Relaxed structures: LaAg2In

Biaxial strain was applied to LaAg2In in the (110) plane. Positive strain is tensile. The atoms and the rest of the lattice relaxed, so that the only stress is the imposed one.

LaAg2In (Fm-3m), unstable to distortion according to a learned potential, relaxed in PBE (VASP):
{"group": "Fm-3m", "cell": {"a": 7.25}, "sites": [["Ag", "8c", 0.25, 0.25, 0.25], ["In", "4a", 0, 0, 0], ["La", "4b", 0, 0, 0.5]]}

LaAg2In (Fm-3m), +0.75% biaxial strain in the (110) plane, relaxed in PBE (VASP):
{"group": "Immm", "cell": {"a": 5.085, "b": 5.165, "c": 7.304}, "sites": [["Ag", "4j", 0, 0.5, 0.2532], ["In", "2a", 0, 0, 0], ["La", "2c", 0, 0, 0.5]]}

LaAg2In (Fm-3m), +1.5% biaxial strain in the (110) plane, relaxed in PBE (VASP):
{"group": "Immm", "cell": {"a": 5.045, "b": 5.203, "c": 7.359}, "sites": [["Ag", "4j", 0, 0.5, 0.2561], ["In", "2a", 0, 0, 0], ["La", "2c", 0, 0, 0.5]]}

LaAg2In (Fm-3m), +2.25% biaxial strain in the (110) plane, relaxed in PBE (VASP):
{"group": "Immm", "cell": {"a": 5.005, "b": 5.242, "c": 7.413}, "sites": [["Ag", "4j", 0, 0.5, 0.2589], ["In", "2a", 0, 0, 0], ["La", "2c", 0, 0, 0.5]]}

LaAg2In (Fm-3m), +2.25% biaxial strain in the (110) plane, relaxed in PBEsol (SIESTA):
{"group": "Immm", "cell": {"a": 4.913, "b": 5.139, "c": 7.267}, "sites": [["Ag", "4j", 0, 0.5, 0.2581], ["In", "2a", 0, 0, 0], ["La", "2c", 0, 0, 0.5]]}

LaAg2In (Fm-3m), +2.25% biaxial strain in the (110) plane, other dimensions held, relaxed in PBE (VASP):
{"group": "Immm", "cell": {"a": 5.126, "b": 5.242, "c": 7.413}, "sites": [["Ag", "4j", 0, 0.5, 0.2549], ["In", "2a", 0, 0, 0], ["La", "2c", 0, 0, 0.5]]}

LaAg2In (Fm-3m), +2.25% biaxial strain in the (110) plane, other dimensions held, relaxed in PBEsol (SIESTA):
{"group": "Immm", "cell": {"a": 5.026, "b": 5.139, "c": 7.267}, "sites": [["Ag", "4j", 0, 0.5, 0.2543], ["In", "2a", 0, 0, 0], ["La", "2c", 0, 0, 0.5]]}
